Relaxed structures: La2ScLuO6

In La2ScLuO6, a fraction x of the Sc atoms was replaced by Al. Every composition used one cell of 20 atoms with 2 of these sites, and the atoms and the lattice relaxed.

La2ScLuO6 (Pm), relaxed in PBE (Quantum ESPRESSO):
{"group": "Pm", "cell": {"a": 6.136, "b": 3.876, "c": 6.205, "beta": 95.55}, "sites": [["La", "1a", 0.808, 0, 0.2626], ["La", "1b", 0.3081, 0.5, 0.1451], ["Lu", "1b", 0.7005, 0.5, 0.7524], ["O", "1a", 0.2025, 0, 0.347], ["O", "1a", 0.5095, 0, 0.9656], ["O", "1a", 0.8854, 0, 0.6744], ["O", "1b", 0.3139, 0.5, 0.726], ["O", "1b", 0.6313, 0.5, 0.404], ["O", "1b", 0.9232, 0.5, 0.0523], ["Sc", "1a", 0.2176, 0, 0.6707]]}
